Relaxed structures: PbTiO3

The amount of N in PbTiO3 was varied, by putting it in place of one O atom (1-fold site) in cells of 30, 20 and 10 atoms. In each cell the atoms and the lattice relaxed.

N substituting for O (1-fold site) in PbTiO3 (P4mm), 5.56% N, relaxed in PBE (Quantum ESPRESSO):
30
Lattice="-3.8271 3.8298 4.7584 -3.8271 -3.8298 4.7584 7.661 3.8298 4.7637" pbc="T T T"
Pb 0.009 0.016 0.741
Ti -1.905 -1.915 2.828
Ti -1.929 1.915 2.814
Ti 1.93 1.915 2.849
O -1.905 -1.915 4.571
O -1.887 1.915 4.564
N 1.906 1.915 4.674
Pb -3.818 -0.016 5.499
Pb 0.058 0.051 5.489
Pb 0.058 3.779 5.489
Pb 3.777 3.778 5.481
O -3.832 -1.915 7.049
O -1.909 0.013 7.076
O 1.918 -0.005 7.101
O -3.823 1.915 7.058
O -0.004 1.915 7.105
O 3.837 1.915 7.086
O -1.909 3.816 7.076
O 1.918 3.834 7.101
O 5.745 3.828 7.055
Ti -1.92 1.915 7.608
Ti 1.919 1.915 7.602
Ti 1.915 5.745 7.623
O 1.934 1.915 9.348
O -1.936 1.915 9.363
O 1.892 5.745 9.374
Pb -0.05 3.882 10.24
O -3.806 1.915 11.845
O -0.007 1.915 11.836
O 1.918 3.832 11.814

N substituting for O (1-fold site) in PbTiO3 (P4mm), 8.33% N, spin-polarized, relaxed in PBE (Quantum ESPRESSO):
{"group": "I4mm", "cell": {"a": 7.647, "c": 9.517}, "sites": [["N", "2a", 0, 0, 0.7607], ["O", "2a", 0, 0, 0.269], ["O", "4b", 0, 0.5, 0.2665], ["O", "8d", 0, 0.2507, 0.5053], ["O", "8d", 0, 0.2519, 0.0081], ["Pb", "8c", 0.2445, 0.2445, 0.674], ["Ti", "2a", 0, 0, 0.4523], ["Ti", "2a", 0, 0, 0.953], ["Ti", "4b", 0, 0.5, 0.451]]}

N substituting for O (1-fold site) in PbTiO3 (P4mm), 16.7% N, spin-polarized, relaxed in PBE (Quantum ESPRESSO):
10
Lattice="-3.8066 3.8066 0 -3.8066 -3.8066 0 3.8066 0 4.7433" pbc="T T T"
Pb -3.807 0 0.694
Pb 0 0 0.694
O -3.792 -1.903 2.312
O -5.71 0.015 2.312
O -1.903 -0.015 2.312
O -3.822 1.903 2.312
Ti -1.903 1.903 2.769
Ti -1.903 -1.903 2.859
O -1.903 1.903 4.535
N -1.903 -1.903 4.723
